Relaxed structures: SrI2

In SrI2, every I atom was replaced by Cl or Br. Each began in the structure of SrI2, and the atoms and the lattice relaxed within its symmetry.

SrI2 (R-3m), relaxed in HSE06+D3 (VASP):
{"group": "R-3m", "cell": {"a": 4.8, "c": 42.829}, "sites": [["I", "6c", 0, 0, 0.2087], ["I", "6c", 0, 0, 0.375], ["Sr", "6c", 0, 0, 0.0832]]}

SrI2 (R-3m), relaxed in rev-vdW-DF2 (VASP):
{"group": "R-3m", "cell": {"a": 4.745, "c": 41.666}, "sites": [["I", "6c", 0, 0, 0.2066], ["I", "6c", 0, 0, 0.3731], ["Sr", "6c", 0, 0, 0.0833]]}

SrI2 (R-3m), relaxed in r2SCAN+D3(BJ) (VASP):
{"group": "R-3m", "cell": {"a": 4.77, "c": 41.903}, "sites": [["I", "6c", 0, 0, 0.2071], ["I", "6c", 0, 0, 0.3737], ["Sr", "6c", 0, 0, 0.0833]]}

SrI2 (R-3m), relaxed in BEEF-vdW (VASP):
{"group": "R-3m", "cell": {"a": 4.878, "c": 44.177}, "sites": [["I", "6c", 0, 0, 0.2091], ["I", "6c", 0, 0, 0.3756], ["Sr", "6c", 0, 0, 0.0833]]}

SrI2 (R-3m), relaxed in r2SCAN+rVV10 (VASP):
{"group": "R-3m", "cell": {"a": 4.763, "c": 41.787}, "sites": [["I", "6c", 0, 0, 0.2069], ["I", "6c", 0, 0, 0.3734], ["Sr", "6c", 0, 0, 0.0833]]}

SrI2 (R-3m), relaxed in LDA (SIESTA):
{"group": "R-3m", "cell": {"a": 4.63, "c": 39.956}, "sites": [["I", "6c", 0, 0, 0.2053], ["I", "6c", 0, 0, 0.3716], ["Sr", "6c", 0, 0, 0.0832]]}

SrCl2 (R-3m), relaxed in HSE06+D3 (VASP):
{"group": "R-3m", "cell": {"a": 4.603, "c": 30.098}, "sites": [["Cl", "6c", 0, 0, 0.2017], ["Cl", "6c", 0, 0, 0.3821], ["Sr", "6c", 0, 0, 0.0918]]}

SrCl2 (R-3m), relaxed in rev-vdW-DF2 (VASP):
{"group": "R-3m", "cell": {"a": 4.625, "c": 28.774}, "sites": [["Cl", "6c", 0, 0, 0.2019], ["Cl", "6c", 0, 0, 0.3794], ["Sr", "6c", 0, 0, 0.0906]]}

SrCl2 (R-3m), relaxed in r2SCAN+D3(BJ) (VASP):
{"group": "R-3m", "cell": {"a": 4.633, "c": 28.776}, "sites": [["Cl", "6c", 0, 0, 0.2019], ["Cl", "6c", 0, 0, 0.3801], ["Sr", "6c", 0, 0, 0.0909]]}

SrCl2 (R-3m), relaxed in LDA (SIESTA) (doubtful: it relaxed to a cell whose proportions differ from the given one's by over 8%):
{"group": "R-3m", "cell": {"a": 4.579, "c": 27.045}, "sites": [["Cl", "6c", 0, 0, 0.2023], ["Cl", "6c", 0, 0, 0.3769], ["Sr", "6c", 0, 0, 0.0892]]}

SrBr2 (R-3m), relaxed in HSE06+D3 (VASP):
{"group": "R-3m", "cell": {"a": 4.586, "c": 37.432}, "sites": [["Br", "6c", 0, 0, 0.2083], ["Br", "6c", 0, 0, 0.3762], ["Sr", "6c", 0, 0, 0.0841]]}

SrBr2 (R-3m), relaxed in rev-vdW-DF2 (VASP):
{"group": "R-3m", "cell": {"a": 4.576, "c": 36.079}, "sites": [["Br", "6c", 0, 0, 0.2061], ["Br", "6c", 0, 0, 0.3747], ["Sr", "6c", 0, 0, 0.0846]]}

SrBr2 (R-3m), relaxed in r2SCAN+D3(BJ) (VASP):
{"group": "R-3m", "cell": {"a": 4.589, "c": 36.029}, "sites": [["Br", "6c", 0, 0, 0.2063], ["Br", "6c", 0, 0, 0.3753], ["Sr", "6c", 0, 0, 0.0848]]}

SrBr2 (R-3m), relaxed in BEEF-vdW (VASP):
{"group": "R-3m", "cell": {"a": 4.652, "c": 38.86}, "sites": [["Br", "6c", 0, 0, 0.2091], ["Br", "6c", 0, 0, 0.3765], ["Sr", "6c", 0, 0, 0.0838]]}
